Computed properties of Li2CaNb2O7 (I4/mmm)

This crystal was modelled from Li2SrNb2O7 (I4/mmm) by replacing Sr by Ca.

r2SCAN: meta-GGA DFT (VASP), gave the structure
G0W0@r2SCAN: many-body GW (VASP), at the r2SCAN geometry
PBEsol: plane-wave DFT (VASP), relaxed for itself

Computing times, on virtual CPUs of a shared AMD EPYC server
Method | k-points | One run
r2SCAN (VASP) | 6×6×6 | 3.4 min on 2 CPUs
PBEsol (VASP) | 6×6×6 | 2.8 min on 1 CPU
SCAN (VASP) | 6×6×6 | 4.2 min on 2 CPUs
TASK (VASP) | 6×6×6 | 4.8 min on 1 CPU
HSE06 (VASP) | 4×4×4 | 15 min on 16 CPUs
G0W0@r2SCAN (VASP) | 4×4×4 | 16 min on 16 CPUs
One run is the wall time to compute the 12-atom cell from scratch, at fixed geometry with those k-points, plus any analysis of its bands, orbitals and charges, which differs between methods.

A machine-learned potential finds that this structure, once disturbed, distorts and gains at least 43 meV per atom. The G0W0@r2SCAN gap is rough, as its basis and k-mesh aren't fully converged.

{"space_group": "I4/mmm (No. 139)", "abc_angstrom": [3.931, 3.931, 17.995], "angles": [90, 90, 90], "sites": [["Li", "4d", 0, 0.5, 0.25], ["O", "8g", 0, 0.5, 0.102], ["O", "4e", 0, 0, 0.2816], ["O", "2b", 0, 0, 0.5], ["Ca", "2a", 0, 0, 0], ["Nb", "4e", 0, 0, 0.3858]]}

Li has 4 O at 2.05 Å; Nb has 6 O at 1.88 to 2.05 Å.

Property | r2SCAN | G0W0@r2SCAN | PBEsol
Band gap (eV) | 1.98 | 2.99 | 1.50
Formation energy (eV/atom) | −2.945 | n/a | −2.762
Volume per atom (Å³) | 11.59 | n/a | 11.54
Harmonic-mean electron mass (m_e) | 0.446 | n/a | 0.406
Harmonic-mean hole mass (m_e) | 1.72 | n/a | 1.66

In r2SCAN the gap is indirect; the valence edge is mainly O p; the conduction edge is mainly Nb d.

At 0 K, the machine-learned potential SevenNet-0 finds it unstable, with imaginary vibration at the zone centre (down to 129i cm⁻¹).